Relaxed structures: MoNiSi

One point defect at a time was put into MoNiSi: Si vacancy; Mo-on-Si antisite; Ni vacancy. The perfect cell has 24 atoms. Its lattice was held, and the atoms relaxed.

A neutral Si vacancy in MoNiSi (F-43m), 24-atom cell, spin-polarized, relaxed in PBEsol (Quantum ESPRESSO):
{"group": "F-43m", "cell": {"a": 11.077}, "sites": [["Mo", "4a", 0, 0, 0], ["Mo", "4b", 0, 0, 0.5], ["Mo", "24g", 0.0115, 0.25, 0.75], ["Ni", "16e", 0.119, 0.119, 0.619], ["Ni", "16e", 0.1294, 0.1294, 0.1294], ["Si", "4c", 0.25, 0.25, 0.25], ["Si", "24f", 0, 0, 0.2451]]}

A neutral Mo-on-Si antisite in MoNiSi (F-43m), 24-atom cell, spin-polarized, relaxed in PBEsol (Quantum ESPRESSO):
{"group": "F-43m", "cell": {"a": 11.077}, "sites": [["Mo", "4a", 0, 0, 0], ["Mo", "4b", 0, 0, 0.5], ["Mo", "4d", 0.25, 0.25, 0.75], ["Mo", "24g", 0.0077, 0.25, 0.75], ["Ni", "16e", 0.1157, 0.1157, 0.6157], ["Ni", "16e", 0.1268, 0.1268, 0.1268], ["Si", "4c", 0.25, 0.25, 0.25], ["Si", "24f", 0, 0, 0.2471]]}

A neutral Ni vacancy in MoNiSi (F-43m), 24-atom cell, spin-polarized, relaxed in PBEsol (Quantum ESPRESSO):
{"group": "Imm2", "cell": {"a": 7.832, "b": 7.832, "c": 11.077}, "sites": [["Mo", "4c", 0.1522, 0.5, 0.8948], ["Mo", "4c", 0.2418, 0.5, 0.3762], ["Mo", "4d", 0, 0.2522, 0.6215], ["Mo", "4d", 0, 0.2904, 0.1049], ["Ni", "2a", 0, 0, 0.009], ["Ni", "2a", 0, 0, 0.4973], ["Ni", "2b", 0, 0.5, 0.5041], ["Ni", "8e", 0.2499, 0.2466, 0.7483], ["Si", "4c", 0.2425, 0, 0.133], ["Si", "4c", 0.2483, 0, 0.6192], ["Si", "4d", 0, 0.2203, 0.8709], ["Si", "4d", 0, 0.2415, 0.3696]]}
